Relaxed structures: MnSn2

The amount of Ca in MnSn2 was varied, by putting it in place of one Mn atom in cells of 24 and 12 atoms. In each cell the atoms and the lattice relaxed.

Ca substituting for Mn in MnSn2 (I4/mcm), 12.5% Ca, spin-polarized, relaxed in PBEsol:
{"group": "I422", "cell": {"a": 9.379, "c": 10.969}, "sites": [["Ca", "2b", 0, 0, 0.5], ["Mn", "2a", 0, 0, 0], ["Mn", "4c", 0, 0.5, 0], ["Mn", "4d", 0, 0.5, 0.25], ["Mn", "4e", 0, 0, 0.2346], ["Sn", "16k", 0.0869, 0.2653, 0.3624], ["Sn", "16k", 0.0874, 0.2579, 0.8763]]}

Ca substituting for Mn in MnSn2 (I4/mcm), 12.5% Ca, spin-polarized, relaxed in HSE06 (doubtful):
{"group": "I422", "cell": {"a": 9.844, "c": 11.716}, "sites": [["Ca", "2b", 0, 0, 0.5], ["Mn", "2a", 0, 0, 0], ["Mn", "4c", 0, 0.5, 0], ["Mn", "4d", 0, 0.5, 0.25], ["Mn", "4e", 0, 0, 0.2378], ["Sn", "16k", 0.0904, 0.2519, 0.879], ["Sn", "16k", 0.094, 0.2587, 0.3534]]}

Ca substituting for Mn in MnSn2 (I4/mcm), 25% Ca, spin-polarized, relaxed in PBEsol:
{"group": "P422", "cell": {"a": 6.722, "c": 5.651}, "sites": [["Ca", "1a", 0, 0, 0], ["Mn", "1b", 0, 0, 0.5], ["Mn", "1c", 0.5, 0.5, 0], ["Mn", "1d", 0.5, 0.5, 0.5], ["Sn", "8p", 0.1808, 0.3578, 0.2713]]}

Ca substituting for Mn in MnSn2 (I4/mcm), 25% Ca, spin-polarized, relaxed in HSE06 (doubtful):
{"group": "P422", "cell": {"a": 6.984, "c": 6.11}, "sites": [["Ca", "1a", 0, 0, 0], ["Mn", "1b", 0, 0, 0.5], ["Mn", "1c", 0.5, 0.5, 0], ["Mn", "1d", 0.5, 0.5, 0.5], ["Sn", "8p", 0.1713, 0.3531, 0.2865]]}
